Relaxed structures: Zn3WN4

The Zn and W atoms of Zn3WN4 were arranged in different patterns on the sites that they share. All patterns used one cell of 16 atoms with 8 of these sites, and the atoms and the lattice relaxed.

Zn3WN4 (Pm), relaxed in PBEsol (VASP):
{"group": "Pm", "cell": {"a": 5.279, "b": 3.327, "c": 5.653, "beta": 91.53}, "sites": [["N", "1a", 0.4231, 0, 0.3452], ["N", "1a", 0.873, 0, 0.6513], ["N", "1b", 0.369, 0.5, 0.8377], ["N", "1b", 0.8838, 0.5, 0.194], ["W", "1a", 0.7685, 0, 0.3396], ["Zn", "1a", 0.2644, 0, 0.6955], ["Zn", "1b", 0.282, 0.5, 0.162], ["Zn", "1b", 0.7319, 0.5, 0.8227]]}
